Computed properties of CaLa5 (P4/mmm)

The starting structure is a calculated one from the Alexandria database (agm003203545).

Structure relaxed by r2SCAN in our DFT code. Also run on that structure: the hybrid HSE06 (our DFT code). Relaxed separately: PBEsol (our DFT code) and the machine-learned potential MACE-MPA-0.

Computing times, on virtual CPUs of a shared AMD EPYC server
Method | k-points | One run
r2SCAN (our DFT code) | 11×11×3 | 65 s on 1 CPU
r2SCAN (VASP) | 11×11×3 | not given
PBEsol (our DFT code) | 11×11×3 | 36 s on 1 CPU
r2SCAN+SOC (our DFT code) | 11×11×3 | 86 s on 2 CPUs
OFR2 (VASP) | 11×11×3 | not given
HSE06 (our DFT code) | 10×10×3 | 60 s on 8 CPUs
HSEsol (our DFT code) | 10×10×3 | 60 s on 8 CPUs
MACE-MPA-0 | n/a | under 1 s on 1 CPU
One run is the wall time to compute the 6-atom cell from scratch, at fixed geometry with those k-points, plus any analysis of its bands, orbitals and charges, which differs between methods.

HSE06 tends to make a metal's bands too wide and its moments too large, so a GGA is often nearer to measurement. The density of states is a broadened average over interpolated bands, and can be 20% or more from the value at the Fermi level itself.

{"space_group": "P4/mmm (No. 123)", "abc_angstrom": [3.754, 3.754, 16.206], "angles": [90, 90, 90], "sites": [["Ca", "1a", 0, 0, 0], ["La", "1d", 0.5, 0.5, 0.5], ["La", "2g", 0, 0, 0.3351], ["La", "2h", 0.5, 0.5, 0.1816]]}

Property | r2SCAN | HSE06 | PBEsol | MACE-MPA-0
Formation energy (eV/atom) | 0.018 | n/a | 0.020 | 0.017
Volume per atom (Å³) | 38.05 | n/a | 34.91 | 37.70
Bulk modulus (GPa) | n/a | n/a | 25 | 25
Density of states at E_F (states/eV per atom) | 1.48 | 1.24 | 1.52 | n/a
Shear modulus (GPa) | n/a | n/a | 15 | 17
Debye temperature from elasticity (K) | n/a | n/a | 165 | 175
Highest phonon at Γ (cm⁻¹) | n/a | n/a | 134 | 135

It has no band gap in r2SCAN, and the states at the Fermi level are mainly La d. It has none in HSE06 or HSEsol either.

At 0 K, PBEsol finds no imaginary vibration at the zone centre.